Cd5HgSe5Te (P3m1)

The starting structure is that of CdSe (P6_3mc), with 1/6 of the Se replaced by Te and 1/6 of the Cd replaced by Hg in one ordered arrangement.

How was it computed?
Structure relaxed by PBEsol in the program VASP. Also run on that structure: the hybrid HSE06 (VASP). Relaxed separately: the machine-learned potential PET-OMat-S.

Computing times, on virtual CPUs of a shared server
Method | k-points | One run
PBEsol (VASP) | 7×7×1 | 2.8 min on 1 CPU
LAK (VASP) | 7×7×1 | 12 min on 4 CPUs
HSE06 (VASP) | 4×4×1 | 7.7 min on 8 CPUs
PET-OMat-S | n/a | under 1 s on 1 CPU
One run is the wall time to compute the 12-atom cell from scratch, at fixed geometry with those k-points, plus any analysis of its bands, orbitals and charges, which differs between methods.

Spin-orbit coupling is left out of the properties listed below, though the crystal holds Hg and Te.

Where are the atoms?
Trigonal, P3m1 (No. 156), with a = 4.360 Å, c = 21.396 Å
Se 1c (2/3, 1/3, 0.2982), 1c (2/3, 1/3, 0.6262), 1b (1/3, 2/3, 0.4635), 1c (2/3, 1/3, 0.9517), 1b (1/3, 2/3, 0.7890)
Cd 1c (2/3, 1/3, 0.1755), 1c (2/3, 1/3, 0.5025), 1b (1/3, 2/3, 0.6652), 1c (2/3, 1/3, 0.8278), 1b (1/3, 2/3, 0.9907)
Te 1b (1/3, 2/3, 0.1224)
Hg 1b (1/3, 2/3, 0.3390)

Hg has 4 Se at 2.66 Å.

What does the calculation predict?
Method | Band gap (eV) | Formation energy (eV/atom) | Volume per atom (Å³) | Bulk modulus (GPa)
PBEsol | 0.00 | −0.457 | 29.35 | n/a
HSE06 | 0.60 | n/a | n/a | n/a
PET-OMat-S | n/a | −0.516 | 31.10 | 41

It has no band gap in PBEsol.

What is known of its stability?
At 0 K, PET-OMat-S finds no imaginary vibration in a supercell of 48 atoms.